Relaxed structures: SnGeSSe3

Biaxial strain was applied to SnGeSSe3 in the (0001) plane. Positive strain is tensile. The atoms and the rest of the lattice relaxed, so that the only stress is the imposed one.

SnGeSSe3 (P3m1), -0.8% biaxial strain in the (0001) plane, relaxed in r2SCAN+D3(BJ) (VASP):
{"group": "P3m1", "cell": {"a": 3.639, "c": 12.306}, "sites": [["Ge", "1a", 0, 0, 0.9967], ["S", "1b", "1/3", "2/3", 0.6273], ["Se", "1b", "1/3", "2/3", 0.1169], ["Se", "1c", "2/3", "1/3", 0.3749], ["Se", "1c", "2/3", "1/3", 0.8769], ["Sn", "1a", 0, 0, 0.5072]]}

SnGeSSe3 (P3m1), -0.8% biaxial strain in the (0001) plane, relaxed in PBE+D3(BJ) (VASP):
{"group": "P3m1", "cell": {"a": 3.652, "c": 11.933}, "sites": [["Ge", "1a", 0, 0, 0.9969], ["S", "1b", "1/3", "2/3", 0.6325], ["Se", "1b", "1/3", "2/3", 0.1226], ["Se", "1c", "2/3", "1/3", 0.3689], ["Se", "1c", "2/3", "1/3", 0.8718], ["Sn", "1a", 0, 0, 0.5073]]}

SnGeSSe3 (P3m1), -1.6% biaxial strain in the (0001) plane, relaxed in r2SCAN+D3(BJ) (VASP):
{"group": "P3m1", "cell": {"a": 3.61, "c": 12.373}, "sites": [["Ge", "1a", 0, 0, 0.997], ["S", "1b", "1/3", "2/3", 0.6272], ["Se", "1b", "1/3", "2/3", 0.1171], ["Se", "1c", "2/3", "1/3", 0.3746], ["Se", "1c", "2/3", "1/3", 0.8773], ["Sn", "1a", 0, 0, 0.507]]}

SnGeSSe3 (P3m1), -1.6% biaxial strain in the (0001) plane, relaxed in PBE+D3(BJ) (VASP):
{"group": "P3m1", "cell": {"a": 3.623, "c": 12.022}, "sites": [["Ge", "1a", 0, 0, 0.997], ["S", "1b", "1/3", "2/3", 0.6323], ["Se", "1b", "1/3", "2/3", 0.1224], ["Se", "1c", "2/3", "1/3", 0.369], ["Se", "1c", "2/3", "1/3", 0.8722], ["Sn", "1a", 0, 0, 0.5072]]}

SnGeSSe3 (P3m1), -2.4% biaxial strain in the (0001) plane, relaxed in r2SCAN+D3(BJ) (VASP):
{"group": "P3m1", "cell": {"a": 3.581, "c": 12.428}, "sites": [["Ge", "1a", 0, 0, 0.9971], ["S", "1b", "1/3", "2/3", 0.6273], ["Se", "1b", "1/3", "2/3", 0.1172], ["Se", "1c", "2/3", "1/3", 0.3742], ["Se", "1c", "2/3", "1/3", 0.8774], ["Sn", "1a", 0, 0, 0.5069]]}

SnGeSSe3 (P3m1), -2.4% biaxial strain in the (0001) plane, relaxed in PBE+D3(BJ) (VASP):
{"group": "P3m1", "cell": {"a": 3.593, "c": 12.158}, "sites": [["Ge", "1a", 0, 0, 0.9976], ["S", "1b", "1/3", "2/3", 0.6312], ["Se", "1b", "1/3", "2/3", 0.1227], ["Se", "1c", "2/3", "1/3", 0.3689], ["Se", "1c", "2/3", "1/3", 0.873], ["Sn", "1a", 0, 0, 0.5067]]}

SnGeSSe3 (P3m1), -2.4% biaxial strain in the (0001) plane, other dimensions held, relaxed in r2SCAN+D3(BJ) (VASP):
{"group": "P3m1", "cell": {"a": 3.581, "c": 12.227}, "sites": [["Ge", "1a", 0, 0, 0.9969], ["S", "1b", "1/3", "2/3", 0.6293], ["Se", "1b", "1/3", "2/3", 0.1188], ["Se", "1c", "2/3", "1/3", 0.3725], ["Se", "1c", "2/3", "1/3", 0.8755], ["Sn", "1a", 0, 0, 0.5071]]}

SnGeSSe3 (P3m1), -2.4% biaxial strain in the (0001) plane, other dimensions held, relaxed in PBE+D3(BJ) (VASP):
{"group": "P3m1", "cell": {"a": 3.593, "c": 11.845}, "sites": [["Ge", "1a", 0, 0, 0.9971], ["S", "1b", "1/3", "2/3", 0.6346], ["Se", "1b", "1/3", "2/3", 0.1246], ["Se", "1c", "2/3", "1/3", 0.3663], ["Se", "1c", "2/3", "1/3", 0.8702], ["Sn", "1a", 0, 0, 0.5071]]}
